Relaxed structures: Ti3SO5

In Ti3SO5, every S atom was replaced by Se or Te. Each began in the structure of Ti3SO5, and the atoms and the lattice relaxed within its symmetry.

Ti3SO5 (P31m), relaxed in HSE06+D3 (VASP):
{"group": "P31m", "cell": {"a": 5.248, "c": 5.307}, "sites": [["O", "2b", "1/3", "2/3", 0.8443], ["O", "3c", 0, 0.3173, 0.1824], ["S", "1a", 0, 0, 0.7147], ["Ti", "3c", 0, 0.6561, 0.0165]]}

Ti3SO5 (P31m), relaxed in LDA+U (Quantum ESPRESSO):
{"group": "P31m", "cell": {"a": 5.239, "c": 5.21}, "sites": [["O", "2b", "1/3", "2/3", 0.8432], ["O", "3c", 0, 0.3171, 0.1841], ["S", "1a", 0, 0, 0.7088], ["Ti", "3c", 0, 0.6553, 0.0175]]}

Ti3SO5 (P31m), relaxed in r2SCAN+D3(BJ)-ATM (our DFT code):
{"group": "P31m", "cell": {"a": 5.262, "c": 5.286}, "sites": [["O", "2b", "1/3", "2/3", 0.8424], ["O", "3c", 0, 0.3175, 0.1843], ["S", "1a", 0, 0, 0.7114], ["Ti", "3c", 0, 0.6558, 0.0169]]}

Ti3SO5 (P31m), relaxed in SCAN+rVV10 (VASP):
{"group": "P31m", "cell": {"a": 5.273, "c": 5.3}, "sites": [["O", "2b", "1/3", "2/3", 0.843], ["O", "3c", 0, 0.3175, 0.1834], ["S", "1a", 0, 0, 0.7125], ["Ti", "3c", 0, 0.6565, 0.0171]]}

Ti3SO5 (P31m), relaxed in LDA (SIESTA):
{"group": "P31m", "cell": {"a": 5.208, "c": 5.03}, "sites": [["O", "2b", "1/3", "2/3", 0.8326], ["O", "3c", 0, 0.317, 0.1939], ["S", "1a", 0, 0, 0.6995], ["Ti", "3c", 0, 0.6561, 0.0178]]}

Ti3SeO5 (P31m), relaxed in rVV10 (our DFT code):
{"group": "P31m", "cell": {"a": 5.357, "c": 5.493}, "sites": [["O", "2b", "1/3", "2/3", 0.8524], ["O", "3c", 0, 0.3131, 0.1806], ["Se", "1a", 0, 0, 0.6905], ["Ti", "3c", 0, 0.6536, 0.021]]}

Ti3SeO5 (P31m), relaxed in r2SCAN+D3(BJ) (our DFT code):
{"group": "P31m", "cell": {"a": 5.291, "c": 5.504}, "sites": [["O", "2b", "1/3", "2/3", 0.8546], ["O", "3c", 0, 0.3142, 0.1777], ["Se", "1a", 0, 0, 0.6967], ["Ti", "3c", 0, 0.6531, 0.0203]]}

Ti3SeO5 (P31m), relaxed in LDA+U (Quantum ESPRESSO):
{"group": "P31m", "cell": {"a": 5.27, "c": 5.479}, "sites": [["O", "2b", "1/3", "2/3", 0.8571], ["O", "3c", 0, 0.3135, 0.1756], ["Se", "1a", 0, 0, 0.6969], ["Ti", "3c", 0, 0.6525, 0.0208]]}

Ti3SeO5 (P31m), relaxed in LDA (SIESTA):
{"group": "P31m", "cell": {"a": 5.242, "c": 5.345}, "sites": [["O", "2b", "1/3", "2/3", 0.8495], ["O", "3c", 0, 0.3132, 0.1828], ["Se", "1a", 0, 0, 0.6879], ["Ti", "3c", 0, 0.6524, 0.0216]]}

Ti3TeO5 (P31m), relaxed in rVV10 (our DFT code):
{"group": "P31m", "cell": {"a": 5.405, "c": 5.964}, "sites": [["O", "2b", "1/3", "2/3", 0.8737], ["O", "3c", 0, 0.3082, 0.1676], ["Te", "1a", 0, 0, 0.6734], ["Ti", "3c", 0, 0.6498, 0.0255]]}

Ti3TeO5 (P31m), relaxed in r2SCAN+D3(BJ) (our DFT code):
{"group": "P31m", "cell": {"a": 5.341, "c": 6.005}, "sites": [["O", "2b", "1/3", "2/3", 0.8765], ["O", "3c", 0, 0.3093, 0.1641], ["Te", "1a", 0, 0, 0.6808], ["Ti", "3c", 0, 0.6493, 0.0246]]}

Ti3TeO5 (P31m), relaxed in LDA+U (Quantum ESPRESSO):
{"group": "P31m", "cell": {"a": 5.319, "c": 5.922}, "sites": [["O", "2b", "1/3", "2/3", 0.8772], ["O", "3c", 0, 0.3087, 0.1633], ["Te", "1a", 0, 0, 0.6797], ["Ti", "3c", 0, 0.6484, 0.0253]]}

Ti3TeO5 (P31m), relaxed in r2SCAN+D3(BJ)-ATM (our DFT code):
{"group": "P31m", "cell": {"a": 5.344, "c": 6.068}, "sites": [["O", "2b", "1/3", "2/3", 0.8781], ["O", "3c", 0, 0.309, 0.1623], ["Te", "1a", 0, 0, 0.6837], ["Ti", "3c", 0, 0.6492, 0.0244]]}

Ti3TeO5 (P31m), relaxed in SCAN+rVV10 (VASP):
{"group": "P31m", "cell": {"a": 5.35, "c": 6.033}, "sites": [["O", "2b", "1/3", "2/3", 0.8772], ["O", "3c", 0, 0.3089, 0.1633], ["Te", "1a", 0, 0, 0.6822], ["Ti", "3c", 0, 0.6497, 0.0245]]}
